ZnBi2SnO6 (Cm)

ZnBi2SnO6 was built from MnBi2SnO6 (Cm; itself made from BiFeO3 by substitution) by replacing Mn by Fe, then replacing Fe by Zn.

The geometry is from PBE (420 eV cutoff) under symmetry constraints. Single-point runs followed with the hybrid HSE06 and r2SCAN+rVV10.

Computing times, on virtual CPUs of a shared Intel Xeon (Granite Rapids) server
Method | k-points | One run
PBE | 7×7×4 | 3 min on 1 CPU
r2SCAN+rVV10 | 7×7×4 | 1.9 min on 1 CPU
HSE06 | 4×4×2 | 2.6 min on 2 CPUs
One run is the wall time to compute the 10-atom cell from scratch, at fixed geometry with those k-points, plus any analysis of its bands, orbitals and charges, which differs between methods.

A machine-learned potential finds that this structure, once disturbed, distorts and gains at least 42 meV per atom. Spin-orbit coupling is left out of the properties listed below, though the crystal holds Bi.

The crystal is monoclinic (Cm). Its primitive cell in POSCAR format:
ZnBi2SnO6
1.0
2.9763 -2.8882 -0.0457
2.9763 2.8882 -0.0457
-0.4428 0 8.7398
O Zn Sn Bi
6 1 1 2
Direct
0.0826 0.5447 0.4669
0.5447 0.0826 0.4669
0.1101 0.1101 0.1986
0.1171 0.5844 0.9282
0.5844 0.1171 0.9282
0.0969 0.0969 0.7254
0.0203 0.0203 0.4967
0.0755 0.0755 0.9699
0.455 0.455 0.308
0.4589 0.4589 0.7383

Property | Method and value
Band gap (eV) | PBE gives 1.72, HSE06 gives 3.28, r2SCAN+rVV10 gives 2.19
Formation energy (eV/atom) | PBE gives −1.278
Volume per atom (Å³) | PBE gives 15.01
Harmonic-mean electron mass (m_e) | PBE gives 0.533, r2SCAN+rVV10 gives 0.572
Harmonic-mean hole mass (m_e) | r2SCAN+rVV10 gives 1.14

In PBE the gap is indirect; the valence edge is mainly O p and Zn d; the conduction edge is mainly Sn s and O p. The machine-learned potential MACE-MPA-0 has no result, as it relaxes the crystal to another structure.